Trigonal BaBeTe2 from first principles

The starting structure is that of BeO (P6_3mc), with half of the Be replaced by Ba and O replaced by Te in one ordered arrangement.

Method
We optimised the atoms and lattice with plane-wave PBEsol in GPAW, keeping the symmetry. We then ran the hybrid HSE03 (VASP) on the result. For comparison we relaxed it with the machine-learned potential PET-OMat-S+D3(BJ).

Computing times, on virtual CPUs of a shared server
Method | k-points | One run
PBEsol (GPAW) | 8×8×3 | 39 s on 2 CPUs
r2SCAN (VASP) | 8×8×3 | not given
HSE03 (VASP) | 4×4×2 | not given
PET-OMat-S+D3(BJ) | n/a | under 1 s on 1 CPU
One run is the wall time to compute the 4-atom cell from scratch, at fixed geometry with those k-points, plus any analysis of its bands, orbitals and charges, which differs between methods.

A machine-learned potential finds that this structure, once disturbed, distorts and gains at least 250 meV per atom. The HSE03 k-mesh misses a band edge, which was reached by a step of 0.10 eV along the PBEsol bands. Spin-orbit coupling is left out of the properties listed below, though the crystal holds Te.

Structure
The crystal is trigonal (P3m1). Its primitive cell in extended XYZ format, in Å:
4
Lattice="4.37 0 0 -2.185 3.7846 0 0 0 8.4889" pbc="T T T"
Be 2.185 1.262 4.322
Te 0 2.523 3.628
Te 2.185 1.262 6.746
Ba 0 2.523 0.202

Stability
At 0 K, PBEsol finds no imaginary vibration at the zone centre, though PET-OMat-S+D3(BJ) finds it unstable against strain.

Properties
Property | Method and value
Band gap (eV) | PBEsol gives 0.84, HSE03 gives 1.37
Formation energy (eV/atom) | PBEsol gives −0.572, PET-OMat-S+D3(BJ) gives −0.550
Volume per atom (Å³) | PBEsol gives 35.10, PET-OMat-S+D3(BJ) gives 34.78
Harmonic-mean electron mass (m_e) | PBEsol gives 0.205
Harmonic-mean hole mass (m_e) | PBEsol gives 0.70
Highest TO phonon at Γ (cm⁻¹) | PBEsol gives 432, PET-OMat-S+D3(BJ) gives 427

In PBEsol the gap is indirect; the valence edge is mainly Te p.